Zr3Si3N8 (R-3m)

Zr3Si3N8 was derived from Hf3Si3N8 (R-3m; itself made from Si3N4 by substitution) by replacing Hf by Zr.

Method
We optimised the atoms and lattice with plane-wave PBE in VASP, keeping the symmetry. For comparison we relaxed it with the machine-learned potential PET-OMat-S.

Computing times, on virtual CPUs of a shared server
Method | k-points | One run
PBE (VASP) | 7×7×7 | 5.6 min on 2 CPUs
rSCAN (VASP) | 7×7×7 | 9.6 min on 4 CPUs
PET-OMat-S | n/a | under 1 s on 1 CPU
One run is the wall time to compute the 14-atom cell from scratch, at fixed geometry with those k-points, plus any analysis of its bands, orbitals and charges, which differs between methods.

A machine-learned potential finds that this structure, once disturbed, distorts and gains at least 164 meV per atom.

Structure
data_Zr3Si3N8
_symmetry_space_group_name_H-M 'R-3m'
_symmetry_Int_Tables_number 166
_cell_length_a 6.06
_cell_length_b 6.06
_cell_length_c 14.794
_cell_angle_alpha 90
_cell_angle_beta 90
_cell_angle_gamma 120
loop_
_atom_site_label
_atom_site_fract_x
_atom_site_fract_y
_atom_site_fract_z
N1 0.1652 0.3303 0.0762
N2 0 0 0.2517
Si1 0 0 0
Si2 0 0 0.3704
Zr1 0 0.5 0.5

Properties
Formation energy (eV/atom): PBE gives −0.907, PET-OMat-S gives −0.976
Volume per atom (Å³): PBE gives 11.20, PET-OMat-S gives 11.20
Bulk modulus (GPa): PET-OMat-S gives 220

It has no band gap in PBE, and the states at the Fermi level are mainly N p and Zr d.

Stability
At 0 K, PET-OMat-S finds it unstable, with imaginary vibration at the zone centre (down to 147i cm⁻¹).